Relaxed structures: Ni3Cu2Ga

Films of Ni3Cu2Ga were cut with (10-10) or (11-20) faces. Each has the bulk's composition, and bare surfaces. Indices refer to the conventional cell of the ordered crystal (P-3m1). On the cubic axes of the simpler crystal in which Cu and Ga aren't told apart, (10-10) is of the type {211} and (11-20) is of the type {110}. The in-plane lattice was held at the bulk's, and all atoms relaxed.

The (10-10) surface of Ni3Cu2Ga (P-3m1), 10.3 Å film, relaxed in r2SCAN:
18
Lattice="3.9802 0 0 0 4.8831 0 0 0 22.1704" pbc="T T F"
Cu 0 4.112 6.601
Ni 0 1.633 6.717
Ga 1.99 2.668 7.475
Ni 1.99 0.216 7.587
Ni 0 3.194 8.829
Cu 0 0.73 8.854
Ni 1.99 1.703 9.906
Cu 1.99 4.158 9.909
Ni 0 0 11.085
Ga 0 2.442 11.085
Cu 1.99 0.725 12.261
Ni 1.99 3.18 12.264
Ni 0 1.69 13.342
Cu 0 4.154 13.317
Ni 1.99 4.667 14.584
Ga 1.99 2.215 14.696
Ni 0 3.25 15.454
Cu 0 0.771 15.569

The (10-10) surface of Ni3Cu2Ga (P-3m1), 10.3 Å film, relaxed in PBEsol:
18
Lattice="3.9709 0 0 0 4.8723 0 0 0 22.1704" pbc="T T F"
Cu 0 4.122 6.621
Ni 0 1.646 6.733
Ga 1.985 2.699 7.477
Ni 1.985 0.255 7.587
Ni 0 3.183 8.839
Cu 0 0.726 8.862
Ni 1.985 1.706 9.908
Cu 1.985 4.158 9.906
Ni 0 0 11.085
Ga 0 2.436 11.085
Cu 1.985 0.714 12.264
Ni 1.985 3.166 12.262
Ni 0 1.689 13.331
Cu 0 4.147 13.309
Ni 1.985 4.617 14.583
Ga 1.985 2.173 14.693
Ni 0 3.226 15.437
Cu 0 0.75 15.55

The (11-20) surface of Ni3Cu2Ga (P-3m1), 7.9 Å film, relaxed in r2SCAN:
24
Lattice="4.8831 0 0 0 6.8939 0 0 0 18.9563" pbc="T T F"
Ga 2.442 3.447 6.35
Cu 0.733 1.131 6.386
Cu 4.15 5.763 6.386
Ni 3.182 1.129 6.646
Ni 0 3.447 6.617
Ni 1.701 5.765 6.646
Ni 0 0 8.372
Ni 1.631 2.293 8.364
Ni 3.252 4.601 8.364
Ga 2.442 0 8.625
Cu 4.105 2.3 8.567
Cu 0.778 4.594 8.567
Ga 2.442 3.447 10.331
Cu 0.778 1.147 10.389
Cu 4.105 5.747 10.389
Ni 3.252 1.154 10.593
Ni 0 3.447 10.584
Ni 1.631 5.74 10.593
Ni 0 0 12.339
Ni 1.701 2.318 12.31
Ni 3.182 4.576 12.31
Ga 2.442 0 12.606
Cu 4.15 2.316 12.57
Cu 0.733 4.578 12.57

The (11-20) surface of Ni3Cu2Ga (P-3m1), 7.9 Å film, relaxed in PBEsol:
24
Lattice="4.8723 0 0 0 6.8778 0 0 0 18.9563" pbc="T T F"
Ga 2.436 3.439 6.343
Cu 0.728 1.129 6.382
Cu 4.144 5.749 6.382
Ni 0 3.439 6.629
Ni 3.174 1.121 6.657
Ni 1.698 5.756 6.657
Ni 0 0 8.367
Ni 1.624 2.287 8.354
Ni 3.248 4.591 8.354
Ga 2.436 0 8.64
Cu 4.095 2.293 8.576
Cu 0.778 4.584 8.576
Ga 2.436 3.439 10.316
Cu 0.778 1.146 10.38
Cu 4.095 5.732 10.38
Ni 3.248 1.152 10.603
Ni 0 3.439 10.59
Ni 1.624 5.725 10.603
Ni 0 0 12.328
Ni 1.698 2.317 12.299
Ni 3.174 4.56 12.299
Ga 2.436 0 12.613
Cu 4.144 2.31 12.574
Cu 0.728 4.567 12.574
